Relaxed structures: TiSi2

In TiSi2, one Si atom in 24 was replaced by Cr, Mo or Pd. All runs used one cell of 36 atoms, in which the atoms and the lattice relaxed.

Cr substituting for Si in TiSi2 (Fddd), 1 in 24, relaxed in r2SCAN:
36
Lattice="0 8.1987 0 7.1515 0 4.2446 7.1917 0 -4.3121" pbc="T T T"
Ti 7.2 4.137 -4.298
Si 7.234 6.943 -4.277
Si 7.277 1.364 -4.249
Cr 8.377 0.373 -2.179
Ti 5.971 2.037 -2.163
Si 8.377 3.112 -2.179
Si 5.974 4.821 -2.162
Ti 8.377 6.081 -2.179
Si 6.021 7.531 -2.162
Si 10.733 7.531 -2.195
Ti 2.413 0.037 -0.051
Ti 11.953 0.007 -0.056
Si 9.477 1.364 -0.108
Si 11.953 2.774 -0.056
Ti 9.554 4.137 -0.06
Si 11.953 5.432 -0.056
Si 9.52 6.943 -0.08
Ti 7.149 0.037 0.006
Si 4.781 1.33 -0.022
Si 2.389 2.778 -0.008
Si 7.173 2.778 -0.037
Ti 4.781 4.101 -0.022
Si 2.414 5.434 -0.035
Si 7.148 5.434 -0.009
Si 4.781 6.877 -0.022
Si 10.733 0.75 2.044
Ti 3.591 2.037 2.118
Ti 8.357 2.071 2.1
Si 5.976 3.389 2.122
Si 10.737 3.389 2.077
Si 3.588 4.821 2.117
Si 8.357 4.832 2.1
Ti 5.961 6.176 2.139
Ti 10.752 6.176 2.06
Si 8.357 7.493 2.1
Si 5.981 0.75 2.156

Cr substituting for Si in TiSi2 (Fddd), 1 in 24, relaxed in PBEsol:
36
Lattice="0 8.1478 0 7.1164 0 4.2354 7.1551 0 -4.3004" pbc="T T T"
Ti 7.163 4.109 -4.289
Si 7.188 6.879 -4.273
Si 7.239 1.36 -4.241
Cr 8.335 0.397 -2.172
Ti 5.949 2.019 -2.158
Si 8.335 3.134 -2.172
Si 5.949 4.776 -2.156
Ti 8.335 6.053 -2.172
Si 5.987 7.483 -2.155
Si 10.682 7.483 -2.188
Ti 11.893 0.007 -0.054
Si 9.431 1.36 -0.103
Si 11.893 2.742 -0.054
Ti 9.507 4.109 -0.055
Si 11.893 5.407 -0.054
Si 9.481 6.879 -0.07
Ti 2.397 0.037 -0.046
Ti 7.117 0.037 0.002
Si 4.757 1.332 -0.022
Si 2.381 2.755 -0.01
Si 7.133 2.755 -0.034
Ti 4.757 4.079 -0.022
Si 2.399 5.412 -0.033
Si 7.115 5.412 -0.01
Si 4.757 6.827 -0.022
Si 10.681 0.734 2.044
Si 5.95 0.734 2.148
Ti 3.565 2.019 2.115
Ti 8.315 2.058 2.096
Si 5.943 3.377 2.117
Si 10.688 3.377 2.075
Si 3.565 4.776 2.113
Si 8.315 4.794 2.096
Ti 5.93 6.135 2.131
Ti 10.7 6.135 2.061
Si 8.315 7.455 2.096

Cr substituting for Si in TiSi2 (Fddd), 1 in 24, relaxed in HSE06:
36
Lattice="0 8.1964 0 7.153 0 4.2212 7.1919 0 -4.2861" pbc="T T T"
Ti 7.201 4.141 -4.269
Si 7.275 1.367 -4.213
Si 7.242 6.93 -4.245
Cr 8.378 0.309 -2.165
Si 8.378 3.102 -2.165
Ti 8.378 6.069 -2.165
Si 10.734 7.562 -2.18
Ti 5.96 2.054 -2.146
Si 5.977 4.807 -2.148
Si 6.021 7.562 -2.15
Ti 2.415 0.038 -0.052
Ti 11.954 0 -0.054
Si 9.48 1.367 -0.116
Si 11.954 2.756 -0.054
Ti 9.554 4.141 -0.06
Si 11.954 5.448 -0.054
Si 9.514 6.93 -0.084
Ti 7.148 0.038 0.008
Si 4.782 1.341 -0.022
Si 2.394 2.768 -0.011
Si 7.169 2.768 -0.032
Ti 4.782 4.097 -0.022
Si 2.416 5.44 -0.038
Si 7.148 5.44 -0.005
Si 4.782 6.865 -0.022
Si 10.733 0.744 2.027
Ti 10.754 6.179 2.046
Ti 3.604 2.054 2.103
Ti 8.358 2.068 2.089
Si 5.981 3.401 2.115
Si 10.736 3.401 2.062
Si 3.587 4.807 2.105
Si 8.358 4.815 2.089
Ti 5.963 6.179 2.132
Si 8.358 7.509 2.089
Si 5.983 0.744 2.151

Cr substituting for Si in TiSi2 (Fddd), 1 in 24, relaxed in HSE03:
36
Lattice="0 8.2016 0 7.1568 0 4.2272 7.1953 0 -4.2915" pbc="T T T"
Ti 7.205 4.142 -4.275
Si 7.244 6.935 -4.252
Si 7.278 1.366 -4.219
Cr 8.382 0.315 -2.167
Si 8.382 3.104 -2.167
Si 5.979 4.813 -2.151
Ti 8.382 6.075 -2.167
Si 6.025 7.563 -2.152
Si 10.739 7.563 -2.182
Ti 5.963 2.054 -2.149
Ti 2.416 0.038 -0.051
Ti 11.96 0 -0.054
Si 9.485 1.366 -0.115
Si 11.96 2.76 -0.054
Ti 9.559 4.142 -0.06
Si 11.96 5.449 -0.054
Si 9.52 6.935 -0.083
Ti 7.152 0.038 0.009
Si 4.784 1.34 -0.021
Si 2.395 2.772 -0.01
Si 7.173 2.772 -0.032
Ti 4.784 4.1 -0.021
Si 2.416 5.442 -0.038
Si 7.152 5.442 -0.005
Si 4.784 6.872 -0.021
Si 10.739 0.746 2.032
Ti 3.605 2.054 2.106
Ti 8.362 2.07 2.092
Si 5.983 3.401 2.118
Si 10.742 3.401 2.066
Si 3.589 4.813 2.108
Si 8.362 4.821 2.092
Ti 5.965 6.182 2.134
Ti 10.76 6.182 2.05
Si 8.362 7.511 2.092
Si 5.986 0.746 2.153

Mo substituting for Si in TiSi2 (Fddd), 1 in 24, relaxed in r2SCAN:
36
Lattice="0 8.225 0 7.1588 0 4.261 7.2016 0 -4.3328" pbc="T T T"
Ti 7.207 4.158 -4.323
Si 7.245 6.96 -4.3
Mo 8.388 0.43 -2.19
Ti 5.978 2.044 -2.184
Si 8.388 3.215 -2.19
Si 5.976 4.835 -2.173
Ti 8.388 6.061 -2.19
Si 5.989 7.518 -2.153
Ti 2.427 0.033 -0.076
Ti 11.967 0.005 -0.06
Si 9.529 1.394 -0.053
Si 11.967 2.791 -0.06
Ti 9.568 4.158 -0.058
Si 11.967 5.438 -0.06
Si 9.53 6.96 -0.081
Ti 7.147 0.033 0.028
Si 4.787 1.338 -0.024
Si 0.044 1.394 0.005
Si 2.381 2.775 0.001
Si 7.193 2.775 -0.049
Ti 4.787 4.109 -0.024
Si 2.42 5.441 -0.042
Si 7.153 5.441 -0.006
Si 4.787 6.885 -0.024
Si 10.756 0.75 2.054
Ti 3.596 2.044 2.136
Ti 8.366 2.084 2.107
Si 5.979 3.398 2.125
Si 10.753 3.398 2.088
Si 3.598 4.835 2.125
Si 8.366 4.851 2.107
Ti 5.97 6.193 2.148
Ti 10.763 6.193 2.065
Si 3.584 7.518 2.105
Si 8.366 7.507 2.107
Si 5.976 0.75 2.159

Mo substituting for Si in TiSi2 (Fddd), 1 in 24, relaxed in PBEsol:
36
Lattice="0 8.1736 0 7.1261 0 4.2486 7.1688 0 -4.3206" pbc="T T T"
Ti 7.175 4.131 -4.312
Si 7.206 6.9 -4.292
Mo 8.349 0.438 -2.184
Ti 5.956 2.028 -2.179
Si 8.349 3.211 -2.184
Si 5.953 4.79 -2.168
Ti 8.349 6.028 -2.184
Si 5.96 7.475 -2.148
Ti 2.411 0.034 -0.07
Ti 11.912 0.005 -0.06
Si 9.486 1.39 -0.053
Si 11.912 2.763 -0.06
Ti 9.524 4.131 -0.057
Si 11.912 5.417 -0.06
Si 9.493 6.9 -0.077
Ti 7.119 0.034 0.022
Si 4.765 1.341 -0.024
Si 0.043 1.39 0.005
Si 2.375 2.754 -0.004
Si 7.154 2.754 -0.045
Ti 4.765 4.086 -0.024
Si 2.407 5.419 -0.04
Si 7.123 5.419 -0.008
Si 4.765 6.835 -0.024
Si 5.949 0.735 2.15
Si 10.707 0.735 2.051
Ti 3.574 2.028 2.131
Ti 8.328 2.071 2.1
Si 5.951 3.386 2.119
Si 10.705 3.386 2.081
Si 3.577 4.79 2.12
Si 8.328 4.81 2.1
Ti 5.942 6.153 2.139
Ti 10.714 6.153 2.061
Si 3.57 7.475 2.1
Si 8.328 7.47 2.1

Mo substituting for Si in TiSi2 (Fddd), 1 in 24, relaxed in HSE06:
36
Lattice="0 8.2198 0 7.1524 0 4.2353 7.1976 0 -4.3109" pbc="T T T"
Ti 7.204 4.158 -4.301
Si 7.248 6.944 -4.275
Mo 8.382 0.401 -2.181
Ti 5.974 2.043 -2.172
Si 8.382 3.214 -2.181
Si 5.976 4.819 -2.163
Ti 8.382 6.054 -2.181
Si 5.983 7.535 -2.144
Ti 2.43 0.033 -0.078
Ti 11.958 0.002 -0.063
Si 9.512 1.4 -0.065
Si 11.958 2.77 -0.063
Ti 9.561 4.158 -0.06
Si 11.958 5.45 -0.063
Si 9.517 6.944 -0.087
Ti 7.137 0.033 0.027
Si 4.783 1.349 -0.025
Si 0.054 1.4 0.015
Si 2.383 2.764 -0.001
Si 7.184 2.764 -0.05
Ti 4.783 4.107 -0.025
Si 2.42 5.45 -0.045
Si 7.147 5.45 -0.006
Si 4.783 6.87 -0.025
Si 10.745 0.738 2.033
Ti 10.754 6.191 2.045
Ti 3.593 2.043 2.121
Ti 8.36 2.084 2.092
Si 5.975 3.407 2.113
Si 10.744 3.407 2.072
Si 3.591 4.819 2.112
Si 8.36 4.834 2.092
Ti 5.965 6.191 2.14
Si 3.584 7.535 2.094
Si 8.36 7.521 2.092
Si 5.974 0.738 2.152

Mo substituting for Si in TiSi2 (Fddd), 1 in 24, relaxed in HSE03:
36
Lattice="0 8.2255 0 7.1564 0 4.2414 7.2013 0 -4.3164" pbc="T T T"
Ti 7.207 4.161 -4.306
Si 7.25 6.951 -4.281
Mo 8.387 0.405 -2.183
Ti 5.977 2.045 -2.174
Si 8.387 3.215 -2.183
Si 5.978 4.824 -2.165
Ti 8.387 6.057 -2.183
Si 5.987 7.538 -2.147
Ti 2.43 0.034 -0.078
Ti 11.965 0.001 -0.063
Si 9.519 1.399 -0.064
Si 11.965 2.775 -0.063
Ti 9.566 4.161 -0.06
Si 11.965 5.451 -0.063
Si 9.523 6.951 -0.086
Ti 7.142 0.034 0.028
Si 4.786 1.348 -0.025
Si 0.053 1.399 0.014
Si 2.384 2.768 -0.001
Si 7.187 2.768 -0.049
Ti 4.786 4.11 -0.025
Si 2.421 5.452 -0.045
Si 7.151 5.452 -0.005
Si 4.786 6.878 -0.025
Si 10.752 0.741 2.037
Ti 10.761 6.196 2.05
Ti 3.595 2.045 2.124
Ti 8.364 2.084 2.096
Si 5.978 3.408 2.117
Si 10.75 3.408 2.075
Si 3.594 4.824 2.115
Si 8.364 4.84 2.096
Ti 5.968 6.196 2.142
Si 3.584 7.538 2.097
Si 8.364 7.523 2.096
Si 5.976 0.741 2.154

Pd substituting for Si in TiSi2 (Fddd), 1 in 24, relaxed in r2SCAN:
36
Lattice="0 8.2408 0 7.1915 0 4.288 7.1903 0 -4.2861" pbc="T T T"
Ti 7.189 4.121 -4.277
Si 6.061 7.56 -2.157
Pd 8.389 0.751 -2.142
Ti 5.969 2.072 -2.142
Si 8.389 3.334 -2.142
Si 5.991 4.845 -2.136
Ti 8.389 6.154 -2.142
Si 10.718 7.56 -2.128
Ti 2.43 8.218 -0.072
Si 4.794 1.308 0.001
Si 9.569 1.335 0.015
Si 2.377 2.74 0.009
Si 7.211 2.74 -0.008
Si 11.985 2.8 0.002
Ti 4.794 4.114 0.001
Ti 9.589 4.121 -0.008
Si 2.402 5.457 -0.001
Si 7.186 5.457 0.002
Si 11.985 5.468 0.002
Si 0.014 6.907 0.005
Si 4.794 6.901 0.001
Si 9.574 6.907 -0.003
Ti 11.985 8.233 0.002
Ti 7.158 8.218 0.074
Si 10.793 0.741 2.123
Ti 3.619 2.072 2.143
Ti 8.39 2.062 2.145
Si 6.016 3.417 2.137
Si 3.597 4.845 2.138
Si 8.39 4.828 2.145
Ti 5.992 6.196 2.149
Ti 10.787 6.196 2.141
Si 8.39 7.527 2.145
Si 5.986 0.741 2.166
Si 10.763 3.417 2.152
Si 7.211 1.335 4.274

Pd substituting for Si in TiSi2 (Fddd), 1 in 24, relaxed in PBEsol:
36
Lattice="0 8.1885 0 7.1581 0 4.2775 7.1565 0 -4.2747" pbc="T T T"
Ti 7.154 4.092 -4.268
Si 6.031 7.521 -2.15
Pd 8.35 0.744 -2.136
Ti 5.946 2.056 -2.136
Si 8.35 3.329 -2.136
Si 5.964 4.805 -2.132
Ti 8.35 6.126 -2.136
Si 10.669 7.521 -2.123
Ti 2.418 8.166 -0.071
Si 0.022 1.332 -0.01
Si 4.772 1.312 0.001
Si 9.521 1.332 0.012
Si 2.37 2.719 0.005
Si 7.173 2.719 -0.003
Si 11.929 2.768 0.002
Ti 4.772 4.091 0.001
Ti 9.545 4.092 -0.005
Si 2.39 5.431 0.001
Si 7.154 5.431 0.001
Si 11.929 5.443 0.002
Si 0.011 6.847 0
Si 4.772 6.849 0.001
Si 9.532 6.847 0.002
Ti 11.929 8.18 0.002
Ti 7.125 8.166 0.073
Si 10.744 0.725 2.118
Ti 8.351 2.049 2.14
Ti 3.597 2.056 2.138
Si 5.984 3.404 2.132
Si 10.717 3.404 2.147
Si 3.579 4.805 2.134
Si 8.351 4.789 2.14
Ti 5.964 6.155 2.142
Ti 10.737 6.155 2.138
Si 8.351 7.49 2.14
Si 5.957 0.725 2.161

Pd substituting for Si in TiSi2 (Fddd), 1 in 24, relaxed in HSE06:
36
Lattice="0 8.2386 0 7.186 0 4.2669 7.1829 0 -4.2619" pbc="T T T"
Ti 7.182 4.119 -4.251
Pd 8.381 0.76 -2.129
Ti 5.961 2.074 -2.127
Si 8.381 3.337 -2.129
Si 5.989 4.828 -2.122
Ti 8.381 6.151 -2.129
Si 6.068 7.574 -2.149
Si 10.694 7.574 -2.11
Ti 2.433 8.209 -0.077
Si 0.019 1.346 -0.011
Si 4.79 1.321 0.002
Si 9.56 1.346 0.015
Si 2.375 2.722 0.009
Si 7.204 2.722 -0.006
Si 11.974 2.784 0.004
Ti 4.79 4.111 0.002
Ti 9.58 4.119 -0.007
Si 2.399 5.468 0
Si 7.18 5.468 0.004
Si 11.974 5.481 0.004
Si 0.016 6.887 0.004
Si 4.79 6.89 0.002
Si 9.563 6.887 -0.001
Ti 11.974 8.226 0.004
Ti 7.147 8.209 0.08
Si 10.786 0.728 2.112
Ti 3.619 2.074 2.131
Ti 8.383 2.062 2.135
Si 6.014 3.432 2.127
Si 10.752 3.432 2.144
Si 3.591 4.828 2.126
Si 8.383 4.813 2.135
Ti 5.988 6.198 2.138
Ti 10.777 6.198 2.133
Si 8.383 7.547 2.135
Si 5.979 0.728 2.159

Pd substituting for Si in TiSi2 (Fddd), 1 in 24, relaxed in HSE03:
36
Lattice="0 8.2438 0 7.191 0 4.2721 7.1882 0 -4.2674" pbc="T T T"
Ti 7.187 4.122 -4.257
Si 6.071 7.578 -2.151
Pd 8.387 0.759 -2.132
Ti 5.964 2.077 -2.131
Si 8.387 3.337 -2.132
Si 5.992 4.833 -2.125
Ti 8.387 6.154 -2.132
Si 10.704 7.578 -2.114
Ti 2.434 8.215 -0.076
Si 0.019 1.345 -0.011
Si 4.793 1.319 0.002
Si 9.568 1.345 0.014
Si 2.377 2.726 0.009
Si 7.209 2.726 -0.006
Si 11.983 2.787 0.004
Ti 4.793 4.113 0.002
Ti 9.587 4.122 -0.008
Si 2.401 5.469 0
Si 7.185 5.469 0.003
Si 11.983 5.482 0.004
Si 0.016 6.894 0.004
Si 4.793 6.896 0.002
Si 9.57 6.894 -0.001
Ti 11.983 8.231 0.004
Ti 7.153 8.215 0.079
Si 10.794 0.73 2.114
Ti 3.622 2.077 2.134
Ti 8.389 2.062 2.138
Si 6.017 3.432 2.129
Si 10.76 3.432 2.146
Si 3.594 4.833 2.129
Si 8.389 4.818 2.138
Ti 5.992 6.201 2.14
Ti 10.785 6.201 2.135
Si 8.389 7.548 2.138
Si 5.983 0.73 2.161
